Relaxed structures from a DFT study of a vacancy on Sb's site in AlSb (F-43m)

They can include metastable forms, forms that only their symmetry keeps from distorting, and reference structures, such as a clean host or a free molecule. Many lattices were held, and may come from another functional.

A supercell with the defect (32 Al and 31 Sb atoms, charge +3), relaxed in r2SCAN:
63
Lattice="0 12.3673 0 -12.3673 0 0 0 0 12.3673" pbc="T T T"
Al -3.134 3.091 0.006
Al -12.361 6.232 0.012
Al -9.272 9.234 0.002
Al -6.132 12.366 0.005
Sb -1.574 4.669 1.499
Sb -4.637 7.718 1.534
Sb -7.695 10.791 1.497
Sb -4.636 1.547 1.55
Sb -7.697 4.67 1.595
Sb -10.821 7.744 1.552
Sb -1.578 10.791 1.594
Al -6.136 3.096 3.091
Al -9.279 6.228 3.085
Al -3.107 6.207 3.109
Al -12.365 9.244 3.096
Al -6.162 9.246 3.099
Al -3.135 12.366 3.09
Al -0.338 3.423 3.434
Al -8.932 12.035 3.435
Sb -4.637 4.653 4.647
Sb -7.724 7.727 4.64
Sb -1.554 7.738 4.648
Sb -4.637 10.803 4.637
Sb -1.577 1.485 4.674
Sb -7.693 1.605 4.674
Sb -10.766 4.666 4.667
Sb -10.873 10.8 4.677
Al -12.363 0.006 6.243
Al -9.273 3.096 6.233
Al -3.117 3.101 6.197
Al -6.178 6.195 6.191
Al -0.022 6.196 6.194
Al -9.263 9.251 6.197
Al -3.097 9.273 6.196
Al -6.166 12.339 6.194
Sb -4.64 1.532 7.721
Sb -10.818 1.558 7.739
Sb -1.558 4.638 7.721
Sb -7.72 4.652 7.735
Sb -10.826 7.72 7.721
Sb -4.635 7.729 7.732
Sb -7.725 10.806 7.723
Sb -1.55 10.811 7.741
Al -9.275 0 9.227
Al -6.165 3.097 9.248
Al 0.001 3.1 9.235
Al -9.263 6.204 9.257
Al -3.098 6.182 9.266
Al -0.012 9.247 9.258
Al -6.177 9.269 9.267
Al -3.11 12.351 9.261
Sb -7.693 1.484 10.79
Sb -1.577 1.604 10.792
Sb -4.638 4.632 10.806
Sb -10.873 4.674 10.797
Sb -7.723 7.729 10.811
Sb -1.551 7.718 10.811
Sb -10.766 10.788 10.787
Sb -4.635 10.808 10.814
Al -8.933 3.426 12.025
Al -0.336 12.029 12.024
Al -6.165 6.194 12.339
Al -3.106 9.249 12.347

A supercell with the defect (108 Al and 107 Sb atoms, charge +3), relaxed in r2SCAN:
215
Lattice="0 18.5509 0 -18.5509 0 0 0 0 18.5509" pbc="T T T"
Al -12.3 0.007 0.006
Al -3.159 3.085 0.006
Al -18.544 6.251 0.006
Al -15.466 15.392 0.006
Sb -10.779 1.546 1.546
Sb -4.681 1.546 1.546
Sb -7.73 4.651 1.546
Sb -1.586 4.677 1.494
Sb -4.654 7.746 1.537
Sb -17.005 7.772 1.546
Sb -13.9 10.821 1.546
Sb -7.73 10.821 1.546
Sb -1.56 10.821 1.546
Sb -17.005 13.87 1.546
Sb -10.805 13.897 1.537
Sb -13.874 16.965 1.494
Sb -7.73 16.991 1.546
Sb -13.874 4.677 1.598
Sb -10.805 7.746 1.555
Sb -4.654 13.897 1.555
Sb -1.586 16.965 1.598
Al -3.159 0.007 3.085
Al -12.3 3.085 3.085
Al -6.206 3.105 3.104
Al -9.266 6.195 3.096
Al -3.131 6.223 3.112
Al -15.466 6.251 3.085
Al -12.356 9.285 3.096
Al -6.192 9.284 3.1
Al -0.012 9.298 3.104
Al -15.446 12.345 3.104
Al -9.267 12.359 3.1
Al -3.103 12.358 3.096
Al -18.544 15.392 3.085
Al -12.328 15.42 3.112
Al -6.192 15.448 3.096
Al -9.253 18.538 3.104
Al -0.352 3.444 3.444
Al -15.107 18.199 3.444
Sb -10.809 4.649 4.649
Sb -4.651 4.644 4.644
Sb -13.902 7.742 4.649
Sb -7.73 7.737 4.646
Sb -1.552 7.743 4.644
Sb -10.814 10.821 4.646
Sb -4.645 10.822 4.646
Sb -13.907 13.9 4.644
Sb -7.729 13.906 4.646
Sb -1.557 13.9 4.649
Sb -10.808 16.999 4.644
Sb -4.651 16.994 4.649
Sb -7.73 1.546 4.651
Sb -1.586 1.494 4.678
Sb -13.874 1.598 4.678
Sb -16.953 4.677 4.678
Sb -17.005 10.821 4.651
Sb -17.057 16.965 4.678
Al -9.266 3.096 6.194
Al -3.131 3.113 6.223
Al -12.362 6.189 6.189
Al -6.191 6.197 6.196
Al -0.021 6.223 6.223
Al -15.454 9.285 6.194
Al -9.273 9.278 6.192
Al -3.105 9.283 6.196
Al -12.354 12.36 6.196
Al -6.186 12.365 6.192
Al -0.004 12.358 6.194
Al -15.438 15.42 6.223
Al -9.268 15.446 6.196
Al -3.097 15.454 6.189
Al -12.328 18.53 6.223
Al -6.192 18.547 6.194
Al -18.544 0.007 6.251
Al -15.466 3.085 6.251
Sb -4.654 1.537 7.746
Sb -10.805 1.555 7.746
Sb -13.902 4.649 7.743
Sb -7.73 4.646 7.737
Sb -1.552 4.644 7.743
Sb -16.996 7.746 7.746
Sb -10.82 7.731 7.731
Sb -4.646 7.737 7.738
Sb -13.905 10.821 7.737
Sb -7.73 10.821 7.733
Sb -1.554 10.822 7.737
Sb -17.014 13.897 7.746
Sb -10.814 13.905 7.738
Sb -4.639 13.912 7.731
Sb -13.907 16.999 7.743
Sb -7.729 16.997 7.737
Sb -1.557 16.994 7.743
Sb -17.005 1.546 7.773
Al -12.356 3.096 9.284
Al -6.192 3.101 9.283
Al -0.012 3.105 9.298
Al -15.454 6.195 9.284
Al -9.273 6.193 9.277
Al -3.105 6.197 9.283
Al -12.358 9.278 9.277
Al -6.189 9.281 9.281
Al -0.009 9.284 9.283
Al -15.45 12.359 9.283
Al -9.27 12.362 9.281
Al -3.101 12.365 9.277
Al -12.354 15.446 9.283
Al -0.004 15.448 9.284
Al -6.186 15.45 9.277
Al -15.446 18.538 9.298
Al -9.267 18.542 9.283
Al -3.103 18.547 9.284
Sb -13.9 1.546 10.822
Sb -7.73 1.546 10.822
Sb -1.56 1.546 10.822
Sb -10.814 4.646 10.821
Sb -4.645 4.646 10.822
Sb -17.005 4.651 10.822
Sb -13.905 7.737 10.821
Sb -7.73 7.733 10.822
Sb -1.554 7.737 10.822
Sb -17.005 10.821 10.822
Sb -10.818 10.821 10.822
Sb -4.641 10.821 10.822
Sb -13.905 13.906 10.822
Sb -7.73 13.91 10.822
Sb -1.554 13.906 10.821
Sb -17.005 16.991 10.822
Sb -10.814 16.997 10.822
Sb -4.645 16.997 10.821
Al -15.446 3.105 12.344
Al -0.012 18.538 12.344
Al -9.267 3.101 12.359
Al -3.103 3.096 12.358
Al -12.354 6.197 12.36
Al -6.186 6.193 12.365
Al -0.004 6.195 12.358
Al -15.45 9.284 12.359
Al -9.27 9.281 12.361
Al -3.101 9.278 12.365
Al -12.358 12.365 12.365
Al -6.189 12.362 12.361
Al -0.009 12.359 12.359
Al -15.454 15.448 12.358
Al -3.105 15.446 12.36
Al -9.273 15.45 12.365
Al -12.356 18.547 12.358
Al -6.192 18.542 12.359
Sb -17.005 1.546 13.871
Sb -10.805 1.537 13.897
Sb -4.654 1.555 13.897
Sb -13.907 4.644 13.9
Sb -7.729 4.646 13.906
Sb -1.557 4.649 13.9
Sb -17.014 7.746 13.897
Sb -10.814 7.737 13.905
Sb -4.639 7.731 13.912
Sb -13.905 10.822 13.906
Sb -7.73 10.821 13.91
Sb -1.554 10.821 13.906
Sb -16.996 13.897 13.897
Sb -10.82 13.912 13.912
Sb -4.646 13.905 13.905
Sb -13.902 16.994 13.9
Sb -7.73 16.997 13.906
Sb -1.552 16.999 13.9
Al -15.466 0.007 15.391
Al -18.544 3.085 15.391
Al -12.328 3.113 15.42
Al -6.192 3.096 15.448
Al -15.438 6.223 15.42
Al -9.268 6.197 15.446
Al -12.354 9.283 15.446
Al -0.004 9.285 15.448
Al -15.454 12.358 15.448
Al -3.105 12.36 15.446
Al -6.191 15.446 15.446
Al -0.021 15.42 15.42
Al -9.266 18.547 15.448
Al -3.131 18.53 15.42
Al -3.097 6.189 15.454
Al -6.186 9.278 15.45
Al -9.273 12.365 15.45
Al -12.362 15.454 15.454
Sb -13.874 1.494 16.965
Sb -7.73 1.546 16.992
Sb -1.586 1.598 16.965
Sb -10.808 4.644 16.999
Sb -4.651 4.649 16.994
Sb -17.057 4.677 16.965
Sb -13.907 7.743 16.999
Sb -7.729 7.737 16.997
Sb -1.557 7.742 16.994
Sb -17.005 10.821 16.992
Sb -10.814 10.822 16.997
Sb -4.645 10.821 16.997
Sb -13.902 13.9 16.994
Sb -7.73 13.906 16.997
Sb -1.552 13.9 16.999
Sb -16.953 16.965 16.965
Sb -10.809 16.994 16.994
Sb -4.651 16.999 16.999
Al -15.107 3.444 18.199
Al -0.352 18.199 18.199
Al -9.253 3.105 18.538
Al -12.328 6.223 18.53
Al -6.192 6.195 18.546
Al -15.446 9.298 18.538
Al -9.267 9.284 18.542
Al -3.103 9.285 18.546
Al -0.012 12.345 18.538
Al -12.356 12.358 18.546
Al -6.192 12.359 18.542
Al -9.266 15.448 18.546
Al -3.131 15.42 18.53
Al -6.206 18.538 18.538

A supercell with the defect (32 Al and 31 Sb atoms, charge +3), relaxed in HSE06 with r2SCAN's correction to the forces for the k-mesh:
63
Lattice="0 12.3073 0 -12.3073 0 0 0 0 12.3073" pbc="T T T"
Al -6.103 0.001 0.005
Al -3.121 3.073 0.002
Al -12.302 6.199 0.003
Al -9.232 9.183 0.002
Sb -4.607 1.534 1.544
Sb -1.573 4.65 1.484
Sb -10.764 7.687 1.543
Sb -4.621 7.689 1.533
Sb -7.657 10.733 1.484
Sb -7.654 4.647 1.591
Sb -1.571 10.729 1.592
Al -6.104 3.073 3.075
Al -9.227 6.193 3.077
Al -3.098 6.176 3.087
Al -12.302 9.183 3.075
Al -6.134 9.209 3.09
Al -3.114 12.306 3.079
Al -0.35 3.427 3.427
Al -8.878 11.956 3.427
Sb -7.656 1.591 4.65
Sb -4.613 4.625 4.621
Sb -7.684 7.693 4.624
Sb -1.547 7.69 4.62
Sb -4.616 10.758 4.62
Sb -1.568 1.484 4.655
Sb -10.714 4.646 4.652
Sb -10.821 10.733 4.651
Al -12.3 0.001 6.203
Al -9.229 3.073 6.2
Al -3.097 3.093 6.171
Al -6.143 6.162 6.161
Al -0.018 6.171 6.17
Al -9.216 9.209 6.174
Al -3.083 9.223 6.159
Al -6.133 12.289 6.171
Sb -10.763 1.537 7.697
Sb -4.619 1.54 7.686
Sb -7.686 4.626 7.692
Sb -1.545 4.62 7.691
Sb -10.775 7.693 7.688
Sb -4.609 7.689 7.697
Sb -7.684 10.759 7.69
Sb -1.548 10.763 7.692
Al -9.227 -0.001 9.189
Al -12.303 3.075 9.185
Al -6.136 3.092 9.206
Al -9.22 6.176 9.206
Al -3.079 6.156 9.228
Al -6.145 9.223 9.223
Al -0.018 9.21 9.209
Al -3.099 12.296 9.206
Sb -7.652 1.484 10.738
Sb -1.572 1.591 10.733
Sb -10.821 4.65 10.734
Sb -10.716 10.731 10.734
Sb -4.618 4.617 10.761
Sb -7.687 7.69 10.758
Sb -1.545 7.692 10.764
Sb -4.613 10.762 10.76
Al -8.878 3.426 11.956
Al -0.352 11.954 11.955
Al -6.136 6.171 12.286
Al -3.099 9.209 12.292

A supercell with the defect (32 Al and 31 Sb atoms, charge +3), relaxed in PBEsol with r2SCAN's correction to the forces for the k-mesh:
63
Lattice="0 12.3379 0 -12.3379 0 0 0 0 12.3379" pbc="T T T"
Al -6.118 0 -0.001
Al -3.135 3.085 -0.001
Al 0 6.219 -0.001
Al -9.253 9.203 -0.001
Sb -4.627 1.542 1.542
Sb -1.578 4.663 1.482
Sb -10.796 7.711 1.542
Sb -4.627 7.711 1.542
Sb -7.675 10.759 1.482
Sb -7.675 4.663 1.603
Sb -1.578 10.759 1.603
Al -3.135 0 3.085
Al -6.118 3.085 3.085
Al -9.253 6.219 3.085
Al -3.102 6.186 3.098
Al -6.152 9.236 3.098
Al 0 9.203 3.085
Al -0.35 3.435 3.435
Al -8.903 11.988 3.435
Sb -4.623 4.637 4.637
Sb -7.701 7.715 4.637
Sb -1.553 7.707 4.637
Sb -4.631 10.785 4.637
Sb -1.578 1.482 4.663
Sb -7.675 1.602 4.663
Sb -10.736 4.663 4.663
Sb -10.856 10.759 4.663
Al 0 0 6.219
Al -9.253 3.085 6.219
Al -3.102 3.098 6.186
Al -6.162 6.176 6.176
Al -0.014 6.186 6.186
Al -9.24 9.236 6.186
Al -3.091 9.246 6.176
Al -6.152 12.324 6.186
Sb -10.796 1.542 7.711
Sb -4.627 1.542 7.711
Sb -7.701 4.637 7.715
Sb -1.553 4.637 7.707
Sb -10.796 7.711 7.711
Sb -4.627 7.711 7.711
Sb -7.701 10.785 7.707
Sb -1.553 10.785 7.715
Al -9.253 0 9.203
Al -6.152 3.098 9.236
Al 0 3.085 9.203
Al -9.24 6.186 9.236
Al -3.091 6.176 9.246
Al -6.162 9.246 9.246
Al -0.014 9.236 9.236
Al -3.102 12.324 9.236
Sb -7.675 1.482 10.76
Sb -1.578 1.602 10.76
Sb -4.631 4.637 10.785
Sb -10.856 4.663 10.76
Sb -7.701 7.707 10.785
Sb -1.553 7.715 10.785
Sb -10.736 10.759 10.76
Sb -4.623 10.785 10.785
Al -8.903 3.435 11.987
Al -0.35 11.988 11.987
Al -6.152 6.186 12.324
Al -3.102 9.236 12.324
